Trigonal YSc4GaN6 from first principles

This crystal was built from YSc4InN6 (P-3m1; itself made from ScN by substitution) by replacing In by Ga.

r2SCAN: meta-GGA DFT (VASP), gave the structure
HSE06: hybrid DFT (VASP), at the r2SCAN geometry
PBEsol: plane-wave DFT (VASP), relaxed for itself

Computing times, on virtual CPUs of a shared Intel Xeon server
Method | k-points | One run
r2SCAN (VASP) | 9×9×2 | not given
PBEsol (VASP) | 9×9×2 | not given
r2SCAN-L (VASP) | 9×9×2 | not given
SCAN (GPAW) | 9×9×2 | 23 min on 4 CPUs
r2SCAN0 (VASP) | 5×5×1 | not given
HSE06 (VASP) | 5×5×1 | not given
One run is the wall time to compute the 12-atom cell from scratch, at fixed geometry with those k-points, plus any analysis of its bands, orbitals and charges, which differs between methods.

The thermal expansion is from quasi-harmonic theory to first order, for the perfect crystal. Against 74 measured crystals, r2SCAN's mean coefficient was typically 10% off, and one time in ten 30% or more. PBEsol's was no worse, at 9% and 21%. The phonons were computed in supercells, with k-meshes of their own. The learned potential's expansion is only a rough guide: typically 10% off PBEsol's, and at times a third or more.

The crystal is trigonal (P-3m1). Its primitive cell in POSCAR format:
YSc4GaN6
1.0
3.2155 0 0
-1.6077 2.7847 0
0 0 15.5964
N Sc Y Ga
6 4 1 1
Direct
0.6667 0.3333 0.0752
0.3333 0.6667 0.9248
0 0 0.7602
0.6667 0.3333 0.5938
0.3333 0.6667 0.4062
0 0 0.2398
0.3333 0.6667 0.1563
0.6667 0.3333 0.8437
0.3333 0.6667 0.6771
0.6667 0.3333 0.3229
0 0 0.5
0 0 0

Method | Band gap (eV) | Formation energy (eV/atom) | Volume per atom (Å³) | Mean linear thermal expansion coefficient at 300 K (10⁻⁶/K)
r2SCAN | 0.62 | −1.795 | 11.64 | 9.22
HSE06 | 1.20 | n/a | n/a | n/a
PBEsol | 0.14 | −1.690 | 11.39 | 9.43

In r2SCAN the gap is indirect; the valence edge is mainly N p; the conduction edge is mainly Sc d and Y d. r2SCAN0 typically makes a semiconductor's gap 0.7 eV too wide. The hybrid r2SCAN0 in the program VASP disagrees on the band gap, giving 2.17 eV.

At 0 K, r2SCAN finds no imaginary vibration at the zone centre.